Computed properties of AgInI4 (I-4)

The starting structure is a calculated one, made by putting other elements into a structure from the Materials Project or the Crystallography Open Database and relaxing it with the learned potential PET-OMat.

Method
Structure relaxed by HSE06 in the program VASP. Relaxed separately: r2SCAN (VASP) and the machine-learned potential MACE-MPA-0.

Computing times, on virtual CPUs of a shared Intel Xeon server
Method | k-points | One run
HSE06 (VASP) | 3×3×3 | 8.4 min on 2 CPUs
r2SCAN (VASP) | 6×6×6 | 4 min on 2 CPUs
r2SCAN+rVV10 (VASP) | 6×6×6 | 12 min on 1 CPU
SCAN+rVV10 (VASP) | 6×6×6 | 3.5 min on 8 CPUs
PBE0 (VASP) | 3×3×3 | 7 min on 2 CPUs
MACE-MPA-0 | n/a | under 1 s on 1 CPU
One run is the wall time to compute the 6-atom cell from scratch, at fixed geometry with those k-points, plus any analysis of its bands, orbitals and charges, which differs between methods. Semilocal runs correct the energies, forces and stresses of HSE06 (VASP) for a coarse k-mesh, and a single run's time leaves them out.

Spin-orbit coupling is left out of the properties listed below, though the crystal holds I. The formation energy's elemental references include the I2 molecule. The HSE06 k-mesh is coarse, which can put its gap about 0.05 eV off.

Structure
The crystal is tetragonal (I-4). Its primitive cell in extended XYZ format, in Å:
6
Lattice="-3.3825 3.3825 6.0953 3.3825 -3.3825 6.0953 3.3825 3.3825 -6.0953" pbc="T T T"
Ag 0 0 0
In 3.383 0 3.048
I 1.751 -1.57 4.592
I 1.813 1.632 1.503
I 1.632 4.952 -1.503
I 1.57 1.751 7.598

Properties
Band gap (eV): HSE06 gives 3.19, r2SCAN gives 2.38
Formation energy (eV/atom): HSE06 gives −0.662, r2SCAN gives −0.705, MACE-MPA-0 gives −0.626
Volume per atom (Å³): HSE06 gives 46.49, r2SCAN gives 43.19, MACE-MPA-0 gives 47.60
Bulk modulus (GPa): MACE-MPA-0 gives 5
Harmonic-mean electron mass (m_e): r2SCAN gives 0.494

In HSE06 the gap is direct; the valence edge is mainly I p; the conduction edge is mainly I p and In s. Local-orbital PBEsol+D3 in the program SIESTA disagrees on the volume per atom, giving 36.77 Å³. PBEsol in the program VASP disagrees on the harmonic-mean electron mass, giving 0.364 m_e.

Stability
At 0 K, PBEsol in the program VASP finds no imaginary vibration at the zone centre.